Relaxed structures: PbHfO3

The crystal structure of PbHfO3 was changed from Pm-3m to P4mm, I4/m or Pmmm. The composition was held, and the atoms and the lattice relaxed within each structure's symmetry.

PbHfO3 (I4/m), relaxed in PBEsol (VASP):
{"group": "I4/m", "cell": {"a": 12.984, "c": 3.934}, "sites": [["Hf", "8h", 0.0312, 0.6461, 0], ["O", "8h", 0.0247, 0.6016, 0.5], ["O", "8h", 0.0548, 0.2339, 0], ["O", "8h", 0.1668, 0.7116, 0], ["Pb", "8h", 0.149, 0.1734, 0.5]]}
